Relaxed structures: GeO2

The amount of Bi in GeO2 was varied, by putting it in place of one Ge atom in cells of 27 and 18 atoms. In each cell the atoms and the lattice relaxed.

Bi substituting for Ge in GeO2 (P3221), 11.1% Bi, spin-polarized, relaxed in PBEsol (VASP):
27
Lattice="2.5437 4.2754 -5.7782 2.7354 -4.2796 -5.6977 -5.2485 0.1618 -5.7255" pbc="T T T"
Ge -1.138 -1.735 -14.239
O 0.152 1.526 -12.965
O -1.887 -2.449 -12.811
Ge -1.45 2.039 -12.505
O -2.317 0.584 -12.056
O 3.462 0.398 -11.929
O -1.404 3.033 -11.05
O 1.485 -1.356 -11.011
Ge 2.498 -0.015 -10.505
Ge -2.927 0.254 -10.444
O -1.075 -2.839 -10.146
O 1.403 1.282 -10.064
O -1.656 0.177 -9.239
O 3.503 -0.354 -9.098
Ge 1.345 2.387 -8.7
Bi -1.046 -1.668 -8.415
O 2.943 2.735 -8.054
O -2.209 2.812 -8.044
O 0.982 -1.505 -7.851
O 0.359 1.711 -7.41
Ge -1.261 1.992 -6.812
Ge 1.726 -2.35 -6.5
O -1.85 0.383 -6.33
O 1.567 -1.481 -4.968
Ge -2.841 0.06 -4.878
O 1.165 1.297 -4.191
O -1.819 -0.354 -3.506

Bi substituting for Ge in GeO2 (P3221), 16.7% Bi, spin-polarized, relaxed in PBEsol (VASP):
18
Lattice="5.015 -0.0278 -0.1751 -2.5316 4.3292 0.1751 -0.391 0.2258 12.0814" pbc="T T T"
O -1.114 2.891 0.4
Ge -0.181 4.318 0.832
O 1.283 1.346 0.991
O 0.635 4.03 2.377
Bi 1.071 2.081 3.02
O 2.977 2.678 3.663
O 0.329 1.897 5.05
Ge 3.635 2.115 5.209
O 2.865 0.593 5.64
O -1.662 3.22 6.748
Ge 1.923 0.204 7.074
O 0.883 1.478 7.677
O 0.447 4.11 8.594
Ge 1.078 2.545 9.061
O 2.749 2.78 9.528
O 0.252 1.842 10.445
Ge -1.371 2.106 11.048
O 3.033 0.509 11.374
